Relaxed structures: Zr5C2N3

Shear strain was applied to Zr5C2N3 between [11-20] and [1-100]. The strain is the decrease of the right angle between them, in hundredths of a radian. Indices refer to the conventional cell of the ordered crystal (R-3m). On the cubic axes of the simpler crystal in which C and N aren't told apart, [11-20] is of the type <110> and [1-100] is of the type <211>. Only the atoms relaxed in the strained cells.

Zr5C2N3 (R-3m), +1.5% shear strain between [11-20] and [1-100], relaxed in PBEsol (VASP):
{"group": "P-1", "cell": {"a": 3.236, "b": 3.257, "c": 13.415, "alpha": 83.09, "beta": 83.1, "gamma": 60.65}, "sites": [["C", "2i", 0.2013, 0.2015, 0.3959], ["N", "1a", 0, 0, 0], ["N", "2i", 0.3986, 0.3979, 0.8044], ["Zr", "1h", 0.5, 0.5, 0.5], ["Zr", "2i", 0.0999, 0.101, 0.7003], ["Zr", "2i", 0.301, 0.3016, 0.097]]}
